RuPtO4 (Cmmm)

This crystal was modelled from IrPtO4 (Cmmm; itself made from IrO2 by substitution) by replacing Ir by Ru.

How was it computed?
VASP relaxed the cell in PBEsol, with PBE PAW potentials (O, Ru_pv, Pt), a 520 eV cutoff, Gaussian smearing of 0.1 eV. A copy was also relaxed with the machine-learned potential SevenNet-0.

Computing times, on virtual CPUs of a shared server
Method | k-points | One run
PBEsol (VASP) | 8×8×11 | 1.9 min on 1 CPU
LAK (VASP) | 8×8×11 | 3.6 min on 2 CPUs
SevenNet-0 | n/a | under 1 s on 1 CPU
One run is the wall time to compute the 6-atom cell from scratch, at fixed geometry with those k-points, plus any analysis of its bands, orbitals and charges, which differs between methods.

The density of states is a broadened average over interpolated bands, and can be 20% or more from the value at the Fermi level itself.

What does the calculation predict?
Property | PBEsol | SevenNet-0
Formation energy (eV/atom) | −0.874 | n/a
Volume per atom (Å³) | 10.58 | 11.08
Bulk modulus (GPa) | n/a | 256
Density of states at E_F (states/eV per atom) | 0.62 | n/a

It has no band gap in PBEsol, and the states at the Fermi level are mainly Ru d and O p.

What is known of its stability?
At 0 K, SevenNet-0 finds no imaginary vibration in a supercell of 48 atoms.

Where are the atoms?
The crystal is orthorhombic (Cmmm). Its primitive cell in extended XYZ format, in Å:
6
Lattice="3.1833 -3.1804 0 3.1833 3.1804 0 0 0 3.1356" pbc="T T T"
O 3.183 1.251 0
O 5.169 0 1.568
O 3.183 -1.251 0
O 1.198 0 1.568
Ru 0 0 0
Pt 3.183 0 1.568